Monoclinic Sr3Zn4Si2 from first principles

The starting structure is a calculated one from the Alexandria database (agm005599794).

Structure relaxed by r2SCAN in the program VASP. Also run on that structure: the hybrid HSE06 (VASP). Relaxed separately: PBEsol (VASP) and the machine-learned potential SevenNet-0.

Computing times, on virtual CPUs of a shared Intel Xeon server
Method | k-points | One run
r2SCAN (VASP) | 8×8×4 | not given
r2SCAN (GPAW) | 8×8×4 | 8.6 min on 8 CPUs
PBEsol (VASP) | 8×8×4 | not given
SCAN+rVV10 (VASP) | 8×8×4 | not given
HSE06 (VASP) | 8×8×4 | not given
SevenNet-0 | n/a | under 1 s on 1 CPU
One run is the wall time to compute the 9-atom cell from scratch, at fixed geometry with those k-points, plus any analysis of its bands, orbitals and charges, which differs between methods. HSE06 (VASP) takes its exact exchange from every second k-point along each axis.

HSE06 tends to make a metal's bands too wide and its moments too large, so a GGA is often nearer to measurement. The density of states is a broadened average over interpolated bands, and can be 20% or more from the value at the Fermi level itself. The k-mesh alone can make changes of about 3% in the density of states, so its trend here is hardly resolved.

The crystal is monoclinic, C2/m (No. 12), with a = 11.710 Å, b = 4.314 Å, c = 8.779 Å, β = 100.9°. Its sites are Si 4i (0.6102, 0, 0.276); Zn 4i (0.0532, 0, 0.382), 4i (0.7217, 0, 0.065); Sr 2a (0, 0, 0), 4i (0.3333, 0, 0.339).

Property | r2SCAN | HSE06 | PBEsol | SevenNet-0
Formation energy (eV/atom) | −0.402 | n/a | −0.348 | −0.380
Volume per atom (Å³) | 24.19 | n/a | 23.38 | 24.98
Bulk modulus (GPa) | n/a | n/a | n/a | 39
Density of states at E_F (states/eV per atom) | 0.45 | 0.35 | 0.45 | n/a

It has no band gap in r2SCAN. It has none in HSE06 either.

At 0 K, SevenNet-0 finds no imaginary vibration in a supercell of 72 atoms.